Relaxed structures: CsRbV2N4

Biaxial strain was applied to CsRbV2N4 in the (001) plane. Positive strain is tensile. The atoms and the rest of the lattice relaxed, so that the only stress is the imposed one.

CsRbV2N4 (F-43m), relaxed in BLYP (Quantum ESPRESSO):
{"group": "F-43m", "cell": {"a": 8.435}, "sites": [["Cs", "4c", 0.25, 0.25, 0.25], ["N", "16e", 0.1251, 0.1251, 0.6251], ["Rb", "4a", 0, 0, 0], ["V", "4b", 0, 0, 0.5], ["V", "4d", 0.25, 0.25, 0.75]]}

CsRbV2N4 (F-43m), relaxed in MS-PBEl (VASP):
{"group": "F-43m", "cell": {"a": 8.367}, "sites": [["Cs", "4d", 0.25, 0.25, 0.75], ["N", "16e", 0.1251, 0.1251, 0.3749], ["Rb", "4a", 0, 0, 0], ["V", "4b", 0, 0, 0.5], ["V", "4c", 0.25, 0.25, 0.25]]}

CsRbV2N4 (F-43m), -1.2% biaxial strain in the (001) plane, relaxed in HSE06 (VASP):
{"group": "I-4m2", "cell": {"a": 5.759, "c": 8.365}, "sites": [["Cs", "2c", 0, 0.5, 0.25], ["N", "8i", 0, 0.2502, 0.625], ["Rb", "2a", 0, 0, 0], ["V", "2b", 0, 0, 0.5], ["V", "2d", 0, 0.5, 0.75]]}

CsRbV2N4 (F-43m), -1.2% biaxial strain in the (001) plane, relaxed in PBEsol (ABINIT):
{"group": "I-4m2", "cell": {"a": 5.765, "c": 8.381}, "sites": [["Cs", "2c", 0, 0.5, 0.25], ["N", "8i", 0, 0.2502, 0.625], ["Rb", "2a", 0, 0, 0], ["V", "2b", 0, 0, 0.5], ["V", "2d", 0, 0.5, 0.75]]}

CsRbV2N4 (F-43m), -1.2% biaxial strain in the (001) plane, relaxed in r2SCAN (VASP):
{"group": "I-4m2", "cell": {"a": 5.791, "c": 8.412}, "sites": [["Cs", "2c", 0, 0.5, 0.25], ["N", "8i", 0, 0.2503, 0.625], ["Rb", "2a", 0, 0, 0], ["V", "2b", 0, 0, 0.5], ["V", "2d", 0, 0.5, 0.75]]}

CsRbV2N4 (F-43m), -1.2% biaxial strain in the (001) plane, relaxed in MS-PBEl (VASP):
{"group": "I-4m2", "cell": {"a": 5.846, "c": 8.484}, "sites": [["Cs", "2c", 0, 0.5, 0.25], ["N", "8i", 0, 0.2502, 0.625], ["Rb", "2a", 0, 0, 0], ["V", "2b", 0, 0, 0.5], ["V", "2d", 0, 0.5, 0.75]]}

CsRbV2N4 (F-43m), -2.4% biaxial strain in the (001) plane, relaxed in HSE06 (VASP):
{"group": "I-4m2", "cell": {"a": 5.689, "c": 8.492}, "sites": [["Cs", "2c", 0, 0.5, 0.25], ["N", "8i", 0, 0.2503, 0.6249], ["Rb", "2a", 0, 0, 0], ["V", "2b", 0, 0, 0.5], ["V", "2d", 0, 0.5, 0.75]]}

CsRbV2N4 (F-43m), -2.4% biaxial strain in the (001) plane, relaxed in PBEsol (ABINIT):
{"group": "I-4m2", "cell": {"a": 5.695, "c": 8.514}, "sites": [["Cs", "2c", 0, 0.5, 0.25], ["N", "8i", 0, 0.2503, 0.625], ["Rb", "2a", 0, 0, 0], ["V", "2b", 0, 0, 0.5], ["V", "2d", 0, 0.5, 0.75]]}

CsRbV2N4 (F-43m), -2.4% biaxial strain in the (001) plane, relaxed in r2SCAN (VASP):
{"group": "I-4m2", "cell": {"a": 5.72, "c": 8.541}, "sites": [["Cs", "2c", 0, 0.5, 0.25], ["N", "8i", 0, 0.2504, 0.6249], ["Rb", "2a", 0, 0, 0], ["V", "2b", 0, 0, 0.5], ["V", "2d", 0, 0.5, 0.75]]}

CsRbV2N4 (F-43m), -2.4% biaxial strain in the (001) plane, relaxed in MS-PBEl (VASP):
{"group": "I-4m2", "cell": {"a": 5.775, "c": 8.614}, "sites": [["Cs", "2c", 0, 0.5, 0.25], ["N", "8i", 0, 0.2503, 0.6249], ["Rb", "2a", 0, 0, 0], ["V", "2b", 0, 0, 0.5], ["V", "2d", 0, 0.5, 0.75]]}

CsRbV2N4 (F-43m), -3.6% biaxial strain in the (001) plane, relaxed in HSE06 (VASP):
{"group": "I-4m2", "cell": {"a": 5.619, "c": 8.622}, "sites": [["Cs", "2c", 0, 0.5, 0.25], ["N", "8i", 0, 0.2504, 0.6249], ["Rb", "2a", 0, 0, 0], ["V", "2b", 0, 0, 0.5], ["V", "2d", 0, 0.5, 0.75]]}

CsRbV2N4 (F-43m), -3.6% biaxial strain in the (001) plane, relaxed in PBEsol (ABINIT):
{"group": "I-4m2", "cell": {"a": 5.625, "c": 8.651}, "sites": [["Cs", "2c", 0, 0.5, 0.25], ["N", "8i", 0, 0.2503, 0.6249], ["Rb", "2a", 0, 0, 0], ["V", "2b", 0, 0, 0.5], ["V", "2d", 0, 0.5, 0.75]]}

CsRbV2N4 (F-43m), -3.6% biaxial strain in the (001) plane, relaxed in r2SCAN (VASP):
{"group": "I-4m2", "cell": {"a": 5.65, "c": 8.673}, "sites": [["Cs", "2c", 0, 0.5, 0.25], ["N", "8i", 0, 0.2505, 0.6248], ["Rb", "2a", 0, 0, 0], ["V", "2b", 0, 0, 0.5], ["V", "2d", 0, 0.5, 0.75]]}

CsRbV2N4 (F-43m), -3.6% biaxial strain in the (001) plane, relaxed in BLYP (Quantum ESPRESSO):
{"group": "I-4m2", "cell": {"a": 5.75, "c": 8.823}, "sites": [["Cs", "2c", 0, 0.5, 0.25], ["N", "8i", 0, 0.2504, 0.6248], ["Rb", "2a", 0, 0, 0], ["V", "2b", 0, 0, 0.5], ["V", "2d", 0, 0.5, 0.75]]}

CsRbV2N4 (F-43m), -3.6% biaxial strain in the (001) plane, relaxed in MS-PBEl (VASP):
{"group": "I-4m2", "cell": {"a": 5.704, "c": 8.753}, "sites": [["Cs", "2c", 0, 0.5, 0.25], ["N", "8i", 0, 0.2504, 0.6248], ["Rb", "2a", 0, 0, 0], ["V", "2b", 0, 0, 0.5], ["V", "2d", 0, 0.5, 0.75]]}

CsRbV2N4 (F-43m), -3.6% biaxial strain in the (001) plane, other dimensions held, relaxed in HSE06 (VASP):
{"group": "I-4m2", "cell": {"a": 5.619, "c": 8.244}, "sites": [["Cs", "2c", 0, 0.5, 0.25], ["N", "8i", 0, 0.2503, 0.6249], ["Rb", "2a", 0, 0, 0], ["V", "2b", 0, 0, 0.5], ["V", "2d", 0, 0.5, 0.75]]}

CsRbV2N4 (F-43m), -3.6% biaxial strain in the (001) plane, other dimensions held, relaxed in PBEsol (ABINIT):
{"group": "I-4m2", "cell": {"a": 5.625, "c": 8.252}, "sites": [["Cs", "2c", 0, 0.5, 0.25], ["N", "8i", 0, 0.2503, 0.6249], ["Rb", "2a", 0, 0, 0], ["V", "2b", 0, 0, 0.5], ["V", "2d", 0, 0.5, 0.75]]}

CsRbV2N4 (F-43m), -3.6% biaxial strain in the (001) plane, other dimensions held, relaxed in r2SCAN (VASP):
{"group": "I-4m2", "cell": {"a": 5.65, "c": 8.289}, "sites": [["Cs", "2c", 0, 0.5, 0.25], ["N", "8i", 0, 0.2504, 0.6249], ["Rb", "2a", 0, 0, 0], ["V", "2b", 0, 0, 0.5], ["V", "2d", 0, 0.5, 0.75]]}

CsRbV2N4 (F-43m), -3.6% biaxial strain in the (001) plane, other dimensions held, relaxed in MS-PBEl (VASP):
{"group": "I-4m2", "cell": {"a": 5.704, "c": 8.368}, "sites": [["Cs", "2c", 0, 0.5, 0.25], ["N", "8i", 0, 0.2503, 0.6249], ["Rb", "2a", 0, 0, 0], ["V", "2b", 0, 0, 0.5], ["V", "2d", 0, 0.5, 0.75]]}
